Relaxed structures: Ga5AlSb6

In Ga5AlSb6, one Sb atom in 12 (site 5 of 6) was replaced by As or Te. All runs used one cell of 24 atoms, in which the atoms and the lattice relaxed.

As substituting for Sb (site 5 of 6) in Ga5AlSb6 (Pm), 1 in 12, relaxed in r2SCAN:
24
Lattice="7.4795 -4.3188 0.0006 -7.4795 -4.3188 -0.0006 -0.0009 -4.3188 -10.5552" pbc="T T T"
Ga -3.742 -6.478 -10.552
Ga 3.723 -6.478 -10.494
Sb -1.219 -10.797 -9.685
Sb -1.245 -6.478 -9.681
Sb 2.479 -8.659 -9.641
Sb -5.001 -8.616 -9.641
Ga -1.144 -10.797 -7.015
Ga 2.44 -8.726 -6.99
Ga -5.04 -8.549 -6.991
Ga -1.243 -6.478 -7.036
Sb -2.494 -8.637 -6.168
As -6.232 -6.478 -6.159
Sb 1.248 -6.478 -6.156
Sb -2.494 -4.32 -6.168
Ga -6.227 -6.478 -3.653
Al -2.498 -8.627 -3.51
Ga 1.242 -6.478 -3.518
Al -2.498 -4.329 -3.51
Sb 0.018 -8.657 -2.674
Sb 0.018 -4.3 -2.674
Sb -3.773 -6.478 -2.618
Sb 3.731 -6.478 -2.637
Ga -7.468 -4.332 -0.025
Ga 0.011 -4.305 -0.025

As substituting for Sb (site 5 of 6) in Ga5AlSb6 (Pm), 1 in 12, relaxed in PBEsol:
24
Lattice="7.4583 -4.3075 -0.0007 -7.4583 -4.3075 0.0007 0.0009 -4.3075 -10.5181" pbc="T T T"
Ga -3.732 -6.461 -10.514
Ga 3.714 -6.461 -10.454
Sb -1.214 -10.769 -9.65
Sb -4.985 -8.594 -9.603
Sb 2.474 -8.636 -9.604
Sb -1.239 -6.461 -9.647
Ga -1.136 -10.769 -6.988
Ga 2.433 -8.706 -6.961
Ga -5.025 -8.524 -6.96
Ga -1.239 -6.461 -7.009
Sb -2.485 -8.616 -6.152
Sb -2.485 -4.306 -6.152
As -6.213 -6.461 -6.137
Sb 1.249 -6.461 -6.138
Ga -6.208 -6.461 -3.643
Al -2.491 -8.602 -3.5
Ga 1.237 -6.461 -3.508
Al -2.491 -4.321 -3.5
Sb 0.021 -8.636 -2.666
Sb 0.021 -4.287 -2.666
Sb -3.766 -6.461 -2.604
Sb 3.72 -6.461 -2.63
Ga -7.448 -4.32 -0.025
Ga 0.011 -4.295 -0.025

Te substituting for Sb (site 5 of 6) in Ga5AlSb6 (Pm), 1 in 12, relaxed in r2SCAN:
24
Lattice="7.571 -4.3737 0.0026 -7.571 -4.3737 -0.0026 -0.0036 -4.3737 -10.6696" pbc="T T T"
Ga 0 -8.741 -10.664
Ga -3.788 -6.561 -10.653
Ga 3.776 -6.561 -10.652
Ga 0 -4.38 -10.664
Sb -1.258 -10.934 -9.812
Sb 2.516 -8.752 -9.789
Sb -5.055 -8.743 -9.791
Sb -1.262 -6.561 -9.799
Ga 6.218 -6.561 -7.16
Ga 2.561 -8.674 -7.136
Ga -1.261 -6.561 -7.146
Ga 2.561 -4.448 -7.136
Sb -2.512 -8.73 -6.222
Te -6.32 -6.561 -6.226
Sb 1.236 -6.561 -6.206
Sb -2.512 -4.391 -6.222
Ga 1.271 -6.561 -3.542
Al -2.53 -4.365 -3.548
Al 5.041 -4.383 -3.545
Ga 1.261 -2.187 -3.469
Sb -0.001 -8.733 -2.669
Sb -3.775 -6.561 -2.671
Sb 3.779 -6.561 -2.654
Sb -0.001 -4.388 -2.669

Te substituting for Sb (site 5 of 6) in Ga5AlSb6 (Pm), 1 in 12, relaxed in PBEsol:
24
Lattice="7.5476 -4.3569 0.0058 -7.5476 -4.3569 -0.0058 -0.0081 -4.3569 -10.622" pbc="T T T"
Ga -0.004 -8.705 -10.621
Ga -3.78 -6.535 -10.605
Ga 3.759 -6.535 -10.593
Ga -0.004 -4.366 -10.621
Sb -1.256 -10.892 -9.776
Sb -5.046 -8.707 -9.75
Sb -1.263 -6.535 -9.759
Sb 2.502 -8.72 -9.744
Ga 2.549 -8.641 -7.101
Ga -1.26 -6.535 -7.117
Ga 6.201 -6.535 -7.126
Ga 2.549 -4.429 -7.101
Sb -2.506 -8.695 -6.195
Te -6.303 -6.535 -6.204
Sb 1.225 -6.535 -6.175
Sb -2.506 -4.376 -6.195
Ga 1.266 -6.535 -3.524
Al 5.025 -4.366 -3.523
Al -2.523 -4.348 -3.529
Ga 1.257 -2.178 -3.458
Sb -0.001 -8.7 -2.661
Sb -3.767 -6.535 -2.652
Sb -0.001 -4.371 -2.661
Sb 3.764 -6.535 -2.637
